Relaxed structures: Tl5BiTe4

The outermost plane of Tl on both faces of a (110) film of Tl5BiTe4 was replaced by Rb, Ag or In. The film has 20 atoms in its cell. They relaxed, at the in-plane lattice that an earlier step gave it.

A (110) film of Tl5BiTe4, about 9 Å thick (on the ordered crystal's own axes), relaxed in PBEsol:
20
Lattice="8.0071 0.004 0 -2.6393 9.8368 0 0 0 21.2443" pbc="T T F"
Te 3.257 9.133 6.635
Tl 5.547 6.865 6.857
Tl 1.818 6.616 7.574
Te 5.628 3.588 7.757
Tl -0.025 1.092 8.283
Bi 4.217 1.025 8.426
Te -0.529 8.289 8.934
Tl -0.231 4.89 9.75
Tl 3.904 5.239 9.848
Te 2.176 2.664 10.489
Te 5.833 0.447 10.755
Tl 1.465 7.708 11.396
Tl 5.6 8.057 11.494
Te 5.898 4.658 12.31
Bi 3.792 2.085 12.818
Tl 0.026 2.015 12.962
Te -0.259 9.359 13.488
Tl 3.551 6.331 13.67
Tl -0.178 6.082 14.388
Te 2.112 3.814 14.609

A (110) film of Tl5BiTe4, about 9 Å thick (on the ordered crystal's own axes), with Rb for the outermost Tl, relaxed in PBEsol:
20
Lattice="8.0071 0.004 0 -2.6393 9.8368 0 0 0 20.9717" pbc="T T F"
Rb 5.595 6.809 6.234
Te 3.093 9.313 6.336
Tl 1.878 6.76 7.491
Te 5.686 3.591 7.691
Tl -0.072 1.096 8.108
Bi 4.161 1.039 8.319
Te -0.471 8.329 8.78
Tl -0.224 4.963 9.684
Tl 3.9 5.248 9.695
Te 2.143 2.697 10.374
Te 5.866 0.413 10.597
Tl 1.469 7.699 11.277
Tl 5.593 7.984 11.288
Te 5.841 4.619 12.192
Bi 3.848 2.072 12.653
Tl 0.074 2.01 12.864
Te -0.317 9.357 13.281
Tl 3.492 6.188 13.481
Te 2.277 3.634 14.635
Rb -0.226 6.138 14.738

A (110) film of Tl5BiTe4, about 9 Å thick (on the ordered crystal's own axes), with Ag for the outermost Tl, relaxed in PBEsol:
20
Lattice="8.0071 0.004 0 -2.6393 9.8368 0 0 0 20.9717" pbc="T T F"
Te 3.211 9.195 6.522
Tl 1.798 6.608 7.315
Te 5.412 3.492 7.523
Tl -0.106 1.37 8.141
Bi 4.056 0.982 8.295
Ag 4.579 8.203 8.691
Te -0.661 8.095 8.92
Tl -0.302 4.861 9.283
Tl 4.092 5.408 9.55
Te 2.247 2.887 10.429
Te 5.762 0.224 10.542
Tl 1.277 7.539 11.422
Tl 5.671 8.086 11.689
Te 6.031 4.852 12.052
Ag 0.791 4.744 12.28
Bi 3.953 2.129 12.677
Tl 0.108 1.737 12.83
Te -0.043 9.456 13.449
Tl 3.571 6.339 13.657
Te 2.159 3.752 14.45

A (110) film of Tl5BiTe4, about 9 Å thick (on the ordered crystal's own axes), with In for the outermost Tl, relaxed in PBEsol:
20
Lattice="8.0071 0.004 0 -2.6393 9.8368 0 0 0 20.9717" pbc="T T F"
Te 3.245 9.158 6.497
In 5.333 6.878 7.034
Tl 1.804 6.611 7.401
Te 5.58 3.571 7.606
Tl -0.052 1.11 8.159
Bi 4.193 1.034 8.294
Te -0.564 8.243 8.8
Tl -0.236 4.872 9.571
Tl 3.912 5.252 9.719
Te 2.194 2.711 10.36
Te 5.814 0.399 10.611
Tl 1.458 7.695 11.252
Tl 5.606 8.076 11.401
Te 5.933 4.704 12.172
Bi 3.815 2.077 12.678
Tl 0.053 1.997 12.813
Te -0.211 9.377 13.366
Tl 3.565 6.337 13.571
In 0.036 6.069 13.938
Te 2.125 3.789 14.475
